Relaxed structures: Ti6VMoC4

One point defect at a time was put into Ti6VMoC4: C vacancy (next to 1 Mo, 4 Ti and 1 V); C vacancy (next to 6 Ti); Ti vacancy (site 1 of 2). The perfect cell has 24 atoms. Its lattice was held, and the atoms relaxed.

Ti6VMoC4 (R3m), relaxed in r2SCAN:
{"group": "R3m", "cell": {"a": 6.002, "c": 14.69}, "sites": [["C", "3a", 0, 0, 0.8755], ["C", "9b", 0.0045, 0.5022, 0.3732], ["Mo", "3a", 0, 0, 0.1176], ["Ti", "9b", 0.0032, 0.5016, 0.623], ["Ti", "9b", 0.1688, 0.3376, 0.4599], ["V", "3a", 0, 0, 0.6385]]}

A neutral C vacancy (next to 1 Mo, 4 Ti and 1 V) in Ti6VMoC4 (R3m), 24-atom cell, relaxed in r2SCAN:
23
Lattice="-6.0015 0 0 -3.0008 -5.1975 0 3.0008 -1.7325 9.7932" pbc="T T T"
V -3.001 -1.725 0.398
Ti -6.002 -1.735 0.638
Ti -7.526 -4.358 0.653
Ti -4.477 -4.358 0.653
C -3.001 -5.235 1.846
Mo -6.002 -3.574 3.101
Ti -3.001 -3.536 3.067
Ti -4.537 -0.935 3.053
Ti -1.465 -0.935 3.053
C -4.485 -4.376 4.311
C -1.516 -4.376 4.311
V -3.001 -5.051 5.447
Ti -6.002 -5.148 5.537
Ti -4.52 -2.564 5.508
Ti -1.481 -2.564 5.508
C 0 -3.417 6.703
Ti -4.529 -4.29 7.916
Ti -1.472 -4.29 7.916
Ti 0 -1.709 7.907
Mo -3.001 -1.712 8.073
C 0 -5.164 9.212
C -1.48 -2.6 9.199
C 1.48 -2.6 9.199

A neutral C vacancy (next to 1 Mo, 4 Ti and 1 V) in Ti6VMoC4 (R3m), 24-atom cell, relaxed in PBEsol:
23
Lattice="-5.9572 0 0 -2.9786 -5.1591 0 2.9786 -1.7197 9.715" pbc="T T T"
V -2.979 -1.717 0.41
Ti -7.467 -4.326 0.647
Ti -4.447 -4.326 0.647
Ti -5.957 -1.728 0.636
C -2.979 -5.195 1.832
Ti -2.979 -3.501 3.035
Ti -4.503 -0.918 3.039
Ti -1.454 -0.918 3.039
Mo -5.957 -3.541 3.068
C -4.453 -4.328 4.272
C -1.504 -4.328 4.272
V -2.979 -5.029 5.395
Ti -5.957 -5.112 5.488
Ti -4.487 -2.543 5.462
Ti -1.47 -2.543 5.462
C 0 -3.397 6.65
Ti -4.495 -4.263 7.855
Ti -1.462 -4.263 7.855
Ti 0 -1.703 7.851
Mo -2.979 -1.706 8.007
C 0 -5.132 9.133
C -1.471 -2.584 9.125
C 1.471 -2.584 9.125

A neutral C vacancy (next to 6 Ti) in Ti6VMoC4 (R3m), 24-atom cell, relaxed in r2SCAN:
{"group": "R3m", "cell": {"a": 6.002, "c": 29.38}, "sites": [["C", "3a", 0, 0, 0.5623], ["C", "9b", 0.0042, 0.5021, 0.3153], ["C", "9b", 0.0044, 0.5022, 0.8116], ["Mo", "3a", 0, 0, 0.4388], ["Mo", "3a", 0, 0, 0.9449], ["Ti", "9b", 0.0058, 0.5029, 0.4351], ["Ti", "9b", 0.0076, 0.5038, 0.187], ["Ti", "9b", 0.171, 0.342, 0.0229], ["Ti", "9b", 0.1714, 0.3428, 0.2718], ["V", "3a", 0, 0, 0.1773], ["V", "3a", 0, 0, 0.6834]]}

A neutral C vacancy (next to 6 Ti) in Ti6VMoC4 (R3m), 24-atom cell, relaxed in PBEsol:
{"group": "R3m", "cell": {"a": 5.957, "c": 29.145}, "sites": [["C", "3a", 0, 0, 0.4377], ["C", "9b", 0.1686, 0.3372, 0.0182], ["C", "9b", 0.1688, 0.3376, 0.5218], ["Mo", "3a", 0, 0, 0.0556], ["Mo", "3a", 0, 0, 0.561], ["Ti", "9b", 0.0086, 0.5043, 0.3104], ["Ti", "9b", 0.0087, 0.5043, 0.0617], ["Ti", "9b", 0.1695, 0.339, 0.8982], ["Ti", "9b", 0.1699, 0.3399, 0.1462], ["V", "3a", 0, 0, 0.3164], ["V", "3a", 0, 0, 0.8221]]}

A neutral Ti vacancy (site 1 of 2) in Ti6VMoC4 (R3m), 24-atom cell, relaxed in r2SCAN:
23
Lattice="-6.0015 0 0 -3.0008 -5.1975 0 3.0008 -1.7325 9.7932" pbc="T T T"
V -3.091 -1.785 0.391
Ti -4.48 -4.379 0.641
Ti -6.032 -1.69 0.641
C -3.043 -5.222 1.833
Ti -2.941 -3.502 2.948
Ti -4.504 -0.796 2.948
Ti -1.451 -0.838 3.098
Mo -5.937 -3.428 3.228
C -1.472 -4.315 4.245
C -4.409 -4.296 4.316
C 0.077 -1.671 4.316
V -2.926 -5.155 5.292
Ti -5.961 -5.152 5.517
Ti -1.441 -2.586 5.517
Ti -4.478 -2.585 5.576
C 0.01 -3.459 6.736
Ti -1.546 -4.358 7.85
Ti -4.593 -4.367 8.006
Ti -0.077 -1.795 8.006
Mo -3.02 -1.744 8.127
C -0.069 -5.2 9.201
C -1.537 -2.657 9.201
C 1.418 -2.646 9.241

A neutral Ti vacancy (site 1 of 2) in Ti6VMoC4 (R3m), 24-atom cell, relaxed in PBEsol:
23
Lattice="-5.9572 0 0 -2.9786 -5.1591 0 2.9786 -1.7197 9.715" pbc="T T T"
V -3.057 -1.765 0.407
Ti -4.458 -4.347 0.636
Ti -5.993 -1.687 0.636
C -3.011 -5.178 1.808
Ti -2.922 -3.474 2.927
Ti -4.47 -0.794 2.927
Ti -1.444 -0.833 3.071
Mo -5.9 -3.407 3.187
C -1.466 -4.286 4.217
C -4.383 -4.266 4.274
C 0.071 -1.663 4.274
V -2.913 -5.121 5.263
Ti -5.918 -5.12 5.473
Ti -4.446 -2.567 5.525
Ti -1.436 -2.565 5.473
C 0.01 -3.434 6.683
Ti -1.527 -4.321 7.795
Ti -4.553 -4.333 7.939
Ti -0.071 -1.776 7.939
Mo -2.999 -1.732 8.057
C -0.056 -5.165 9.137
C -1.522 -2.625 9.137
C 1.414 -2.623 9.16
